LaIrCuZn (R3m)

LaIrCuZn was modelled from SrIrCuZn (R3m) by replacing Sr by La.

How was it computed?
PBEsol: plane-wave DFT (our DFT code), gave the structure
HSE06: hybrid DFT (our DFT code), relaxed for itself
MACE-MPA-0: machine-learned potential, relaxed for itself
r2SCAN: meta-GGA DFT (our DFT code), relaxed for itself

Computing times, on virtual CPUs of a shared AMD EPYC server
Method | k-points | One run
PBEsol (our DFT code) | 10×10×10 | 37 s on 1 CPU
r2SCAN (our DFT code) | 10×10×10 | 41 s on 1 CPU
v2-sregTM (VASP) | 10×10×10 | not given
HSE06 (our DFT code) | 8×8×8 | 50 s on 4 CPUs
MACE-MPA-0 | n/a | under 1 s on 1 CPU
One run is the wall time to compute the 4-atom cell from scratch, at fixed geometry with those k-points, plus any analysis of its bands, orbitals and charges, which differs between methods.

HSE06 tends to make a metal's bands too wide and its moments too large, so a GGA is often nearer to measurement. The density of states is a broadened average over interpolated bands, and can be 20% or more from the value at the Fermi level itself.

What does the calculation predict?
Formation energy (eV/atom): PBEsol gives −0.345, HSE06 gives −0.447, MACE-MPA-0 gives −0.409, r2SCAN gives −0.440
Volume per atom (Å³): PBEsol gives 19.26, HSE06 gives 20.07, MACE-MPA-0 gives 20.24, r2SCAN gives 19.86
Bulk modulus (GPa): PBEsol gives 92, MACE-MPA-0 gives 75, r2SCAN gives 91
Density of states at E_F (states/eV per atom): PBEsol gives 0.52, HSE06 gives 0.41, r2SCAN gives 0.48
Shear modulus (GPa): PBEsol gives 34, MACE-MPA-0 gives 28, r2SCAN gives 31
Debye temperature from elasticity (K): PBEsol gives 230, MACE-MPA-0 gives 212, r2SCAN gives 222
Highest phonon at Γ (cm⁻¹): PBEsol gives 235, HSE06 gives 221, MACE-MPA-0 gives 204, r2SCAN gives 229

It has no band gap in PBEsol. It has none in HSE06 either.

What is known of its stability?
At 0 K, PBEsol finds no imaginary vibration at the zone centre.

Where are the atoms?
The crystal is trigonal (R3m). Its primitive cell in extended XYZ format, in Å:
4
Lattice="3.7159 0 -2.1454 0 0 -4.2907 1.2386 4.8326 2.1454" pbc="T T T"
Cu 1.239 1.978 -2.145
Zn 2.477 2.549 0
La 1.239 4.83 -2.145
Ir 3.716 2.966 -2.145